Relaxed structures: VPt3

In VPt3, the spins of the V atoms were started parallel, alternating in sign from one plane of V to the next, or absent. The atoms, the lattice and the sizes of the moments relaxed in each state.

VPt3 (I4/mmm), spins ferromagnetic, relaxed in PBEsol (VASP):
{"group": "I4/mmm", "cell": {"a": 3.839, "c": 7.812}, "sites": [["Pt", "2b", 0, 0, 0.5], ["Pt", "4d", 0, 0.5, 0.25], ["V", "2a", 0, 0, 0]]}

VPt3 (I4/mmm), spins alternating (001) planes, relaxed in PBEsol (VASP):
{"group": "I4/mmm", "cell": {"a": 3.844, "c": 7.793}, "sites": [["Pt", "2b", 0, 0, 0.5], ["Pt", "4d", 0, 0.5, 0.25], ["V", "2a", 0, 0, 0]]}

VPt3 (started in I4/mmm), spins alternating (110) planes, relaxed in PBEsol (VASP):
{"group": "Fmmm", "cell": {"a": 5.432, "b": 5.437, "c": 7.804}, "sites": [["Pt", "4b", 0, 0, 0.5], ["Pt", "8f", 0.25, 0.25, 0.25], ["V", "4a", 0, 0, 0]]}

VPt3 (I4/mmm), spins alternating (101) planes, relaxed in PBEsol (VASP):
{"group": "I4/mmm", "cell": {"a": 3.844, "c": 7.784}, "sites": [["Pt", "2b", 0, 0, 0.5], ["Pt", "4d", 0, 0.5, 0.25], ["V", "2a", 0, 0, 0]]}

VPt3 (I4/mmm), no spin, relaxed in PBEsol (VASP):
{"group": "I4/mmm", "cell": {"a": 3.843, "c": 7.791}, "sites": [["Pt", "2b", 0, 0, 0.5], ["Pt", "4d", 0, 0.5, 0.25], ["V", "2a", 0, 0, 0]]}
